Relaxed structures: AgAuS2

A uniaxial stress strained AgAuS2 along [100]. Positive strain is tensile. Indices refer to the conventional cell of the ordered crystal (C2/m). The atoms and the rest of the lattice relaxed, so that the only stress is the imposed one.

AgAuS2 (C2/m), relaxed in rVV10 (our DFT code):
{"group": "C2/m", "cell": {"a": 7.75, "b": 3.588, "c": 6.628, "beta": 112.11}, "sites": [["Ag", "2a", 0, 0, 0], ["Au", "2d", 0, 0.5, 0.5], ["S", "4i", 0.1609, 0, 0.7432]]}

AgAuS2 (C2/m), relaxed in HSE06+D3(BJ) (our DFT code):
{"group": "C2/m", "cell": {"a": 7.595, "b": 3.485, "c": 6.462, "beta": 112.89}, "sites": [["Ag", "2a", 0, 0, 0], ["Au", "2d", 0, 0.5, 0.5], ["S", "4i", 0.1625, 0, 0.7424]]}

AgAuS2 (C2/m), relaxed in LDA (SIESTA):
{"group": "C2/m", "cell": {"a": 7.208, "b": 3.52, "c": 6.337, "beta": 113.23}, "sites": [["Ag", "2a", 0, 0, 0], ["Au", "2d", 0, 0.5, 0.5], ["S", "4i", 0.1832, 0, 0.7521]]}

AgAuS2 (C2/m), -1% uniaxial strain along [100], relaxed in r2SCAN+D3(BJ) (our DFT code):
{"group": "C2/m", "cell": {"a": 7.45, "b": 3.523, "c": 6.637, "beta": 113.97}, "sites": [["Ag", "2a", 0, 0, 0], ["Au", "2d", 0, 0.5, 0.5], ["S", "4i", 0.1637, 0, 0.7466]]}

AgAuS2 (C2/m), -1% uniaxial strain along [100], relaxed in rVV10 (our DFT code):
{"group": "C2/m", "cell": {"a": 7.671, "b": 3.592, "c": 6.665, "beta": 112.36}, "sites": [["Ag", "2a", 0, 0, 0], ["Au", "2d", 0, 0.5, 0.5], ["S", "4i", 0.1614, 0, 0.7437]]}

AgAuS2 (C2/m), -1% uniaxial strain along [100], relaxed in HSE06+D3(BJ) (our DFT code):
{"group": "C2/m", "cell": {"a": 7.518, "b": 3.488, "c": 6.498, "beta": 113.0}, "sites": [["Ag", "2a", 0, 0, 0], ["Au", "2d", 0, 0.5, 0.5], ["S", "4i", 0.1628, 0, 0.7424]]}

AgAuS2 (C2/m), -1% uniaxial strain along [100], relaxed in LDA (SIESTA):
{"group": "C2/m", "cell": {"a": 7.135, "b": 3.521, "c": 6.388, "beta": 113.3}, "sites": [["Ag", "2a", 0, 0, 0], ["Au", "2d", 0, 0.5, 0.5], ["S", "4i", 0.1831, 0, 0.7522]]}

AgAuS2 (C2/m), +1% uniaxial strain along [100], relaxed in r2SCAN+D3(BJ) (our DFT code):
{"group": "C2/m", "cell": {"a": 7.597, "b": 3.518, "c": 6.562, "beta": 113.54}, "sites": [["Ag", "2a", 0, 0, 0], ["Au", "2d", 0, 0.5, 0.5], ["S", "4i", 0.163, 0, 0.7459]]}

AgAuS2 (C2/m), +1% uniaxial strain along [100], relaxed in rVV10 (our DFT code):
{"group": "C2/m", "cell": {"a": 7.826, "b": 3.586, "c": 6.593, "beta": 111.92}, "sites": [["Ag", "2a", 0, 0, 0], ["Au", "2d", 0, 0.5, 0.5], ["S", "4i", 0.1604, 0, 0.7429]]}

AgAuS2 (C2/m), +1% uniaxial strain along [100], relaxed in HSE06+D3(BJ) (our DFT code):
{"group": "C2/m", "cell": {"a": 7.669, "b": 3.485, "c": 6.427, "beta": 112.75}, "sites": [["Ag", "2a", 0, 0, 0], ["Au", "2d", 0, 0.5, 0.5], ["S", "4i", 0.1623, 0, 0.7423]]}

AgAuS2 (C2/m), +1% uniaxial strain along [100], relaxed in LDA (SIESTA):
{"group": "C2/m", "cell": {"a": 7.277, "b": 3.518, "c": 6.298, "beta": 113.18}, "sites": [["Ag", "2a", 0, 0, 0], ["Au", "2d", 0, 0.5, 0.5], ["S", "4i", 0.183, 0, 0.7521]]}

AgAuS2 (C2/m), +2% uniaxial strain along [100], relaxed in r2SCAN+D3(BJ) (our DFT code):
{"group": "C2/m", "cell": {"a": 7.671, "b": 3.516, "c": 6.525, "beta": 113.29}, "sites": [["Ag", "2a", 0, 0, 0], ["Au", "2d", 0, 0.5, 0.5], ["S", "4i", 0.1625, 0, 0.7454]]}

AgAuS2 (C2/m), +2% uniaxial strain along [100], relaxed in rVV10 (our DFT code):
{"group": "C2/m", "cell": {"a": 7.903, "b": 3.583, "c": 6.558, "beta": 111.69}, "sites": [["Ag", "2a", 0, 0, 0], ["Au", "2d", 0, 0.5, 0.5], ["S", "4i", 0.1598, 0, 0.7424]]}

AgAuS2 (C2/m), +2% uniaxial strain along [100], relaxed in HSE06+D3(BJ) (our DFT code):
{"group": "C2/m", "cell": {"a": 7.744, "b": 3.483, "c": 6.392, "beta": 112.62}, "sites": [["Ag", "2a", 0, 0, 0], ["Au", "2d", 0, 0.5, 0.5], ["S", "4i", 0.1619, 0, 0.7421]]}

AgAuS2 (C2/m), +2% uniaxial strain along [100], relaxed in LDA (SIESTA):
{"group": "C2/m", "cell": {"a": 7.348, "b": 3.516, "c": 6.255, "beta": 113.07}, "sites": [["Ag", "2a", 0, 0, 0], ["Au", "2d", 0, 0.5, 0.5], ["S", "4i", 0.1827, 0, 0.7518]]}

AgAuS2 (C2/m), +2% uniaxial strain along [100], other dimensions held, relaxed in r2SCAN+D3(BJ) (our DFT code):
{"group": "C2/m", "cell": {"a": 7.675, "b": 3.521, "c": 6.619, "beta": 114.15}, "sites": [["Ag", "2a", 0, 0, 0], ["Au", "2d", 0, 0.5, 0.5], ["S", "4i", 0.16, 0, 0.7471]]}

AgAuS2 (C2/m), +2% uniaxial strain along [100], other dimensions held, relaxed in rVV10 (our DFT code):
{"group": "C2/m", "cell": {"a": 7.904, "b": 3.588, "c": 6.647, "beta": 112.53}, "sites": [["Ag", "2a", 0, 0, 0], ["Au", "2d", 0, 0.5, 0.5], ["S", "4i", 0.1575, 0, 0.7442]]}

AgAuS2 (C2/m), +2% uniaxial strain along [100], other dimensions held, relaxed in HSE06+D3(BJ) (our DFT code):
{"group": "C2/m", "cell": {"a": 7.745, "b": 3.486, "c": 6.484, "beta": 113.3}, "sites": [["Ag", "2a", 0, 0, 0], ["Au", "2d", 0, 0.5, 0.5], ["S", "4i", 0.1594, 0, 0.7435]]}

AgAuS2 (C2/m), +2% uniaxial strain along [100], other dimensions held, relaxed in LDA (SIESTA):
{"group": "C2/m", "cell": {"a": 7.351, "b": 3.52, "c": 6.357, "beta": 113.61}, "sites": [["Ag", "2a", 0, 0, 0], ["Au", "2d", 0, 0.5, 0.5], ["S", "4i", 0.1796, 0, 0.753]]}
